Computed properties of TaNb4Ge3 (I4/mcm)

The starting structure is a calculated one, made by putting other elements into a structure from the Materials Project or the Crystallography Open Database and relaxing it with the learned potential PET-OMat.

Method
r2SCAN: meta-GGA DFT (our DFT code), gave the structure
HSE06: hybrid DFT (our DFT code), at the r2SCAN geometry
PBEsol: plane-wave DFT (our DFT code), relaxed for itself

Computing times, on virtual CPUs of a shared AMD EPYC server
Method | k-points | One run
r2SCAN (our DFT code) | 6×6×6 | 1.8 min on 1 CPU
r2SCAN (VASP) | 6×6×6 | not given
PBEsol (our DFT code) | 6×6×6 | 72 s on 1 CPU
r2SCAN+D3(BJ) (our DFT code) | 6×6×6 | 1.7 min on 1 CPU
HSE06 (our DFT code) | 6×6×6 | 2.4 min on 16 CPUs
One run is the wall time to compute the 16-atom cell from scratch, at fixed geometry with those k-points, plus any analysis of its bands, orbitals and charges, which differs between methods.

HSE06 tends to make a metal's bands too wide and its moments too large, so a GGA is often nearer to measurement. The density of states is a broadened average over interpolated bands, and can be 20% or more from the value at the Fermi level itself.

Structure
The crystal is tetragonal (I4/mcm). Its primitive cell in extended XYZ format, in Å:
16
Lattice="-5.0822 5.0822 2.5798 5.0822 -5.0822 2.5798 5.0822 5.0822 -2.5798" pbc="T T T"
Ge 0 0 3.87
Ge 0 0 1.29
Ge 6.759 1.677 0
Ge -1.677 3.405 2.58
Ge 3.405 1.677 2.58
Ge 1.677 3.405 0
Nb 0.772 2.266 2.58
Nb 4.31 2.816 0
Nb 2.816 5.854 0
Nb 2.266 -0.772 2.58
Nb 0.772 7.898 0
Nb 4.31 -2.816 2.58
Nb 2.816 4.31 2.58
Nb 2.266 0.772 0
Ta 5.082 0 1.29
Ta 0 5.082 1.29

Properties
Property | Method and value
Formation energy (eV/atom) | r2SCAN gives −0.524, PBEsol gives −0.535
Volume per atom (Å³) | r2SCAN gives 16.66, PBEsol gives 16.33
Bulk modulus (GPa) | PBEsol gives 197
Density of states within 0.4 eV of E_F (states/eV per atom) | r2SCAN gives 0.50, HSE06 gives 0.41, PBEsol gives 0.54
Shear modulus (GPa) | PBEsol gives 106

It has no band gap in r2SCAN, and the states at the Fermi level are mainly Nb d. It has none in HSE06 either.

Stability
At 0 K, PBEsol finds no imaginary vibration at the zone centre.